Relaxed structures: AgCu2Al2

In AgCu2Al2, every Ag atom was replaced by Ni or Pt. Each began in the structure of AgCu2Al2, and the atoms and the lattice relaxed within its symmetry.

AgCu2Al2 (R3m), relaxed in PBEsol (VASP):
{"group": "R3m", "cell": {"a": 2.783, "c": 31.46}, "sites": [["Ag", "3a", 0, 0, 0.8011], ["Al", "3a", 0, 0, 0.3958], ["Al", "3a", 0, 0, 0.6004], ["Cu", "3a", 0, 0, 0.2043], ["Cu", "3a", 0, 0, 0.9983]]}

AgCu2Al2 (R3m), relaxed in AM05 (SIESTA):
{"group": "R3m", "cell": {"a": 2.77, "c": 31.696}, "sites": [["Ag", "3a", 0, 0, 0.1986], ["Al", "3a", 0, 0, 0.3996], ["Al", "3a", 0, 0, 0.6041], ["Cu", "3a", 0, 0, 0.0017], ["Cu", "3a", 0, 0, 0.796]]}

PtCu2Al2 (R3m), relaxed in AM05 (SIESTA):
{"group": "R3m", "cell": {"a": 2.762, "c": 30.815}, "sites": [["Al", "3a", 0, 0, 0.3995], ["Al", "3a", 0, 0, 0.6013], ["Cu", "3a", 0, 0, 0], ["Cu", "3a", 0, 0, 0.7978], ["Pt", "3a", 0, 0, 0.2014]]}

NiCu2Al2 (R3m), held on the lattice of AgCu2Al2, relaxed in PBEsol (VASP):
{"group": "R3m", "cell": {"a": 2.783, "c": 31.459}, "sites": [["Al", "3a", 0, 0, 0.4047], ["Al", "3a", 0, 0, 0.5983], ["Cu", "3a", 0, 0, 0.0014], ["Cu", "3a", 0, 0, 0.197], ["Ni", "3a", 0, 0, 0.7985]]}
